Monoclinic BaAu2Sn2 from first principles

BaAu2Sn2 was modelled from BaAu2Sb2 (P21/m) by replacing Sb by Sn.

The geometry is from PBEsol (VASP, 520 eV cutoff) under symmetry constraints. Values from the machine-learned potential SevenNet-l3i5 follow a separate relaxation.

Computing times, on virtual CPUs of a shared Intel Xeon server
Method | k-points | One run
PBEsol (VASP) | 7×7×3 | 4.3 min on 2 CPUs
SevenNet-l3i5 | n/a | under 1 s on 1 CPU
One run is the wall time to compute the 10-atom cell from scratch, at fixed geometry with those k-points, plus any analysis of its bands, orbitals and charges, which differs between methods.

The density of states is a broadened average over interpolated bands, and can be 20% or more from the value at the Fermi level itself.

Formation energy (eV/atom): PBEsol gives −0.645, SevenNet-l3i5 gives −0.616
Volume per atom (Å³): PBEsol gives 25.53, SevenNet-l3i5 gives 27.32
Bulk modulus (GPa): SevenNet-l3i5 gives 52
Density of states at E_F (states/eV per atom): PBEsol gives 0.49

It has no band gap in PBEsol.

At 0 K, SevenNet-l3i5 finds no imaginary vibration in a supercell of 40 atoms.

The crystal is monoclinic (P21/m). Its primitive cell in POSCAR format:
BaAu2Sn2
1.0
4.8456 0 -0.0169
0 4.765 0
-0.2297 0 11.0581
Sn Ba Au
4 2 4
Direct
0.2913 0.75 0.8778
0.7087 0.25 0.1222
0.7497 0.75 0.5019
0.2503 0.25 0.4981
0.2409 0.75 0.2445
0.7591 0.25 0.7555
0.2548 0.75 0.6317
0.7452 0.25 0.3683
0.7994 0.75 0.9995
0.2006 0.25 0.0005